Relaxed structures: TaInS2

Films of TaInS2 with (11-20) faces were cut to different thicknesses. Each has the bulk's composition, and bare surfaces. Indices refer to the conventional cell of the ordered crystal (P-6m2). The in-plane lattice was held at the bulk's, and all atoms relaxed.

The (11-20) surface of TaInS2 (P-6m2), 5.0 Å film, relaxed in PBE (GPAW):
12
Lattice="8.9481 0 0 0 5.7604 0 0 0 16.3281" pbc="T T F"
S 2.834 4.964 6.356
S 6.114 4.964 6.356
In 0 4.231 6.613
Ta 4.474 3.321 6.831
Ta 4.474 0.053 8.164
In 0 1.389 8.164
S 2.844 1.96 8.164
S 6.104 1.96 8.164
Ta 4.474 3.321 9.497
In 0 4.231 9.715
S 2.834 4.964 9.972
S 6.114 4.964 9.972

The (11-20) surface of TaInS2 (P-6m2), 6.7 Å film, relaxed in PBE (GPAW):
16
Lattice="8.9481 0 0 0 5.7604 0 0 0 17.9921" pbc="T T F"
S 2.788 4.796 6.444
S 6.161 4.796 6.444
Ta 4.474 3.206 6.84
In 0 1.823 7.266
In 0 4.702 7.404
S 2.867 1.875 8.124
S 6.081 1.875 8.124
Ta 4.474 5.729 8.17
Ta 4.474 2.849 9.822
S 2.867 4.755 9.868
S 6.081 4.755 9.868
In 0 1.822 10.589
In 0 4.703 10.726
Ta 4.474 0.326 11.152
S 2.788 1.916 11.548
S 6.161 1.916 11.548

The (11-20) surface of TaInS2 (P-6m2), 8.3 Å film, relaxed in PBE (GPAW):
20
Lattice="8.9481 0 0 0 5.7604 0 0 0 19.6562" pbc="T T F"
S 2.806 4.963 6.367
S 6.142 4.963 6.367
In 0 4.183 6.581
Ta 4.474 3.396 6.797
In 0 1.378 8.137
S 2.899 2.029 8.141
S 6.049 2.029 8.141
Ta 4.474 0.107 8.179
Ta 4.474 3.073 9.828
In 0 4.235 9.828
S 2.871 4.979 9.828
S 6.077 4.979 9.828
Ta 4.474 0.107 11.477
In 0 1.378 11.519
S 2.899 2.029 11.515
S 6.049 2.029 11.515
Ta 4.474 3.396 12.859
In 0 4.183 13.075
S 2.806 4.963 13.289
S 6.142 4.963 13.289

The (11-20) surface of TaInS2 (P-6m2), 10.0 Å film, relaxed in PBE (GPAW):
24
Lattice="8.9481 0 0 0 5.7604 0 0 0 21.3202" pbc="T T F"
S 2.793 4.802 6.387
S 6.155 4.802 6.387
Ta 4.474 3.223 6.793
In 0 4.659 7.172
In 0 1.79 7.985
S 2.892 1.864 8.107
S 6.056 1.864 8.107
Ta 4.474 5.708 8.148
Ta 4.474 2.901 9.797
S 2.911 4.824 9.861
S 6.037 4.824 9.861
In 0 4.822 10.241
In 0 1.941 11.079
Ta 4.474 0.021 11.524
S 2.911 1.944 11.459
S 6.037 1.944 11.459
Ta 4.474 2.827 13.172
S 2.892 4.744 13.213
S 6.056 4.744 13.213
In 0 4.67 13.335
In 0 1.779 14.148
Ta 4.474 0.343 14.527
S 2.793 1.922 14.933
S 6.155 1.922 14.933
